Relaxed structures: Zr2IrNi3Si4

In Zr2IrNi3Si4, every Ni atom was replaced by Co, Pd or Pt. Each began in the structure of Zr2IrNi3Si4, and the atoms and the lattice relaxed within its symmetry.

Zr2IrNi3Si4 (P-4m2), relaxed in SG4 (VASP):
{"group": "P-4m2", "cell": {"a": 3.825, "c": 9.441}, "sites": [["Ir", "1b", 0.5, 0.5, 0], ["Ni", "1a", 0, 0, 0], ["Ni", "2g", 0, 0.5, 0.6239], ["Si", "1c", 0.5, 0.5, 0.5], ["Si", "1d", 0, 0, 0.5], ["Si", "2g", 0, 0.5, 0.8556], ["Zr", "2g", 0, 0.5, 0.259]]}

Zr2IrCo3Si4 (P-4m2), relaxed in PBEsol (VASP):
{"group": "P-4m2", "cell": {"a": 3.854, "c": 9.234}, "sites": [["Co", "1a", 0, 0, 0], ["Co", "2g", 0, 0.5, 0.6219], ["Ir", "1b", 0.5, 0.5, 0], ["Si", "1c", 0.5, 0.5, 0.5], ["Si", "1d", 0, 0, 0.5], ["Si", "2g", 0, 0.5, 0.8566], ["Zr", "2g", 0, 0.5, 0.2584]]}

Zr2IrCo3Si4 (P-4m2), relaxed in SG4 (VASP):
{"group": "P-4m2", "cell": {"a": 3.851, "c": 9.238}, "sites": [["Co", "1a", 0, 0, 0], ["Co", "2g", 0, 0.5, 0.6219], ["Ir", "1b", 0.5, 0.5, 0], ["Si", "1c", 0.5, 0.5, 0.5], ["Si", "1d", 0, 0, 0.5], ["Si", "2g", 0, 0.5, 0.8565], ["Zr", "2g", 0, 0.5, 0.2583]]}

Zr2IrPd3Si4 (P-4m2), relaxed in PBEsol (VASP):
{"group": "P-4m2", "cell": {"a": 3.837, "c": 10.623}, "sites": [["Ir", "1b", 0.5, 0.5, 0], ["Pd", "1a", 0, 0, 0], ["Pd", "2g", 0, 0.5, 0.6405], ["Si", "1c", 0.5, 0.5, 0.5], ["Si", "1d", 0, 0, 0.5], ["Si", "2g", 0, 0.5, 0.8598], ["Zr", "2g", 0, 0.5, 0.2249]]}

Zr2IrPd3Si4 (P-4m2), relaxed in SG4 (VASP):
{"group": "P-4m2", "cell": {"a": 3.832, "c": 10.618}, "sites": [["Ir", "1b", 0.5, 0.5, 0], ["Pd", "1a", 0, 0, 0], ["Pd", "2g", 0, 0.5, 0.6405], ["Si", "1c", 0.5, 0.5, 0.5], ["Si", "1d", 0, 0, 0.5], ["Si", "2g", 0, 0.5, 0.8598], ["Zr", "2g", 0, 0.5, 0.2258]]}

Zr2IrPt3Si4 (P-4m2), relaxed in PBEsol (VASP):
{"group": "P-4m2", "cell": {"a": 3.86, "c": 10.598}, "sites": [["Ir", "1b", 0.5, 0.5, 0], ["Pt", "1a", 0, 0, 0], ["Pt", "2g", 0, 0.5, 0.6389], ["Si", "1c", 0.5, 0.5, 0.5], ["Si", "1d", 0, 0, 0.5], ["Si", "2g", 0, 0.5, 0.8592], ["Zr", "2g", 0, 0.5, 0.2234]]}

Zr2IrPt3Si4 (P-4m2), relaxed in SG4 (VASP):
{"group": "P-4m2", "cell": {"a": 3.855, "c": 10.591}, "sites": [["Ir", "1b", 0.5, 0.5, 0], ["Pt", "1a", 0, 0, 0], ["Pt", "2g", 0, 0.5, 0.639], ["Si", "1c", 0.5, 0.5, 0.5], ["Si", "1d", 0, 0, 0.5], ["Si", "2g", 0, 0.5, 0.8593], ["Zr", "2g", 0, 0.5, 0.2243]]}

Zr2IrPd3Si4 (P-4m2), held on the lattice of Zr2IrNi3Si4, relaxed in r2SCAN (VASP):
{"group": "P-4m2", "cell": {"a": 3.845, "c": 9.445}, "sites": [["Ir", "1b", 0.5, 0.5, 0], ["Pd", "1a", 0, 0, 0], ["Pd", "2g", 0, 0.5, 0.63], ["Si", "1c", 0.5, 0.5, 0.5], ["Si", "1d", 0, 0, 0.5], ["Si", "2g", 0, 0.5, 0.8614], ["Zr", "2g", 0, 0.5, 0.2523]]}

Zr2IrPd3Si4 (P-4m2), held on the lattice of Zr2IrNi3Si4, relaxed in PBEsol (VASP):
{"group": "P-4m2", "cell": {"a": 3.829, "c": 9.427}, "sites": [["Ir", "1b", 0.5, 0.5, 0], ["Pd", "1a", 0, 0, 0], ["Pd", "2g", 0, 0.5, 0.6306], ["Si", "1c", 0.5, 0.5, 0.5], ["Si", "1d", 0, 0, 0.5], ["Si", "2g", 0, 0.5, 0.8611], ["Zr", "2g", 0, 0.5, 0.2522]]}

Zr2IrPd3Si4 (P-4m2), held on the lattice of Zr2IrNi3Si4, relaxed in SG4 (VASP):
{"group": "P-4m2", "cell": {"a": 3.827, "c": 9.432}, "sites": [["Ir", "1b", 0.5, 0.5, 0], ["Pd", "1a", 0, 0, 0], ["Pd", "2g", 0, 0.5, 0.6306], ["Si", "1c", 0.5, 0.5, 0.5], ["Si", "1d", 0, 0, 0.5], ["Si", "2g", 0, 0.5, 0.861], ["Zr", "2g", 0, 0.5, 0.2522]]}
